In5N4As (Imm2)

This crystal was built from Al5P4As (Imm2; itself made from AlP by substitution) by replacing Al by In, then replacing P by N.

Method
We optimised the atoms and lattice with plane-wave PBE, keeping the symmetry. For comparison we relaxed it with the machine-learned potential PET-MAD-S 1.6.

Computing times, on virtual CPUs of a shared Intel Xeon (Granite Rapids) server
Method | k-points | One run
PBE | 8×8×8 | 2.1 min on 2 CPUs
PET-MAD-S 1.6 | n/a | under 1 s on 1 CPU
One run is the wall time to compute the 10-atom cell from scratch, at fixed geometry with those k-points, plus any analysis of its bands, orbitals and charges, which differs between methods.

The density of states is a broadened average over interpolated bands, and can be 20% or more from the value at the Fermi level itself.

Structure
The crystal is orthorhombic (Imm2). Its primitive cell in extended XYZ format, in Å:
10
Lattice="-3.6607 0 0 0 0 -5.2762 1.8304 -9.3983 -2.6381" pbc="T T T"
In 0 -7.172 -5.176
In 0 0 -0.495
In -1.83 -2.227 -2.538
In 0 -3.756 -5.181
In -1.83 -5.642 -2.542
N 0 -2.054 -1.317
N -1.83 -3.903 -3.93
N 0 -5.495 -6.568
N -1.83 -7.344 -3.955
As -1.83 0 -3.915

Properties
Formation energy (eV/atom): PBE gives 0.149, PET-MAD-S 1.6 gives −0.071
Volume per atom (Å³): PBE gives 18.15, PET-MAD-S 1.6 gives 17.52
Bulk modulus (GPa): PBE gives 98, PET-MAD-S 1.6 gives 111
Density of states at E_F (states/eV per atom): PBE gives 0.10
Shear modulus (GPa): PBE gives 41, PET-MAD-S 1.6 gives 44
Highest phonon at Γ (cm⁻¹): PBE gives 515, PET-MAD-S 1.6 gives 554

It has no band gap in PBE. The tight-binding model GFN1-xTB has no result, as it failed a test of convergence.

Stability
At 0 K, PBE finds no imaginary vibration at the zone centre. In PBE it is unstable against its elements.